Crystal record: MgCu3Zn2 (P63/mmc)

The starting structure is a calculated one from the Alexandria database (agm003209906).

Our DFT code relaxed the cell in r2SCAN, with our DFT code's soft PAW datasets, plane waves to 500 eV, Gaussian smearing of 0.1 eV. A copy was also relaxed with PBEsol (our DFT code) and the machine-learned potential PET-OMat-S.

Computing times, on virtual CPUs of a shared AMD EPYC server
Method | k-points | One run
r2SCAN (our DFT code) | 10×10×3 | 67 s on 1 CPU
r2SCAN (VASP) | 10×10×3 | not given
PBEsol (our DFT code) | 10×10×3 | 38 s on 1 CPU
r2SCAN+D4 (our DFT code) | 10×10×3 | 33 s on 1 CPU
HSE06 (our DFT code) | 10×10×3 | 60 s on 12 CPUs
HSE03 (our DFT code) | 10×10×3 | 83 s on 12 CPUs
PET-OMat-S | n/a | under 1 s on 1 CPU
One run is the wall time to compute the 12-atom cell from scratch, at fixed geometry with those k-points, plus any analysis of its bands, orbitals and charges, which differs between methods.

The density of states is a broadened average over interpolated bands, and can be 20% or more from the value at the Fermi level itself.

The crystal is hexagonal (P63/mmc). Its primitive cell in extended XYZ format, in Å:
12
Lattice="4.1557 0 0 -2.0778 3.5989 0 0 0 10.9097" pbc="T T T"
Mg 0 0 2.727
Mg 0 0 8.182
Cu 0 0 0
Cu 0 0 5.455
Cu 0 2.399 1.453
Cu 2.078 1.2 9.456
Cu 2.078 1.2 6.908
Cu 0 2.399 4.002
Zn 0 2.399 6.47
Zn 2.078 1.2 4.44
Zn 2.078 1.2 1.015
Zn 0 2.399 9.895

At 0 K, PBEsol finds no imaginary vibration at the zone centre.

Property | r2SCAN | PBEsol | PET-OMat-S
Formation energy (eV/atom) | −0.094 | −0.092 | −0.098
Volume per atom (Å³) | 13.60 | 13.44 | 14.05
Bulk modulus (GPa) | n/a | 102 | 88
Density of states within 0.4 eV of E_F (states/eV per atom) | 0.24 | 0.25 | n/a
Highest phonon at Γ (cm⁻¹) | n/a | 283 | 273

It has no band gap in r2SCAN. It has none in HSE06 or HSE03 either.